Relaxed structures: LiSr3IrO6

In LiSr3IrO6, a fraction x of the Li atoms was replaced by Na. Every composition used one cell of 22 atoms with 2 of these sites, and the atoms and the lattice relaxed.

LiSr3IrO6 (R-3c), spin-polarized, relaxed in PBEsol (Quantum ESPRESSO):
{"group": "R-3c", "cell": {"a": 9.566, "c": 11.067}, "sites": [["Ir", "6b", 0, 0, 0], ["Li", "6a", 0, 0, 0.25], ["O", "36f", 0.0211, 0.1753, 0.3934], ["Sr", "18e", 0, 0.3593, 0.25]]}

NaSr3IrO6 (R-3c), spin-polarized, relaxed in PBEsol (Quantum ESPRESSO):
{"group": "R-3c", "cell": {"a": 9.558, "c": 11.518}, "sites": [["Ir", "6b", 0, 0, 0], ["Na", "6a", 0, 0, 0.25], ["O", "36f", 0.0227, 0.1795, 0.3998], ["Sr", "18e", 0, 0.3584, 0.25]]}
